Crystal record: Hf4O5 (I4/m)

Hf4O5 was derived from Ti4O5 (I4/m) by replacing Ti by Hf.

We optimised the atoms and lattice with plane-wave r2SCAN in VASP, keeping the symmetry. For comparison we relaxed it with the machine-learned potential PET-OMat-S.

Computing times, on virtual CPUs of a shared AMD EPYC server
Method | k-points | One run
r2SCAN (VASP) | 9×9×9 | not given
r2SCAN (GPAW) | 9×9×9 | 13 min on 8 CPUs
r2SCAN-L (VASP) | 9×9×9 | not given
HSE06 (VASP) | 5×5×5 | not given
PET-OMat-S | n/a | under 1 s on 1 CPU
One run is the wall time to compute the 9-atom cell from scratch, at fixed geometry with those k-points, plus any analysis of its bands, orbitals and charges, which differs between methods.

The density of states is a broadened average over interpolated bands, and can be 20% or more from the value at the Fermi level itself.

The crystal is tetragonal (I4/m). Its primitive cell in fractional coordinates:
a, b, c = 5.387, 5.387, 5.387 Å; α, β, γ = 99.45°, 99.45°, 132.2°
O 0 0 0
O 0.2222 0.6099 0.8322
O 0.7778 0.3901 0.1678
O 0.3901 0.2222 0.6123
O 0.6099 0.7778 0.3877
Hf 0.0946 0.3078 0.4024
Hf 0.9054 0.6922 0.5976
Hf 0.6922 0.0946 0.7868
Hf 0.3078 0.9054 0.2132

Property | r2SCAN | PET-OMat-S
Formation energy (eV/atom) | −2.802 | n/a
Volume per atom (Å³) | 11.77 | 11.91
Density of states at E_F (states/eV per atom) | 0.30 | n/a

It has no band gap in r2SCAN, and the states at the Fermi level are mainly Hf d.

At 0 K, PET-OMat-S finds almost no stiffness against one strain.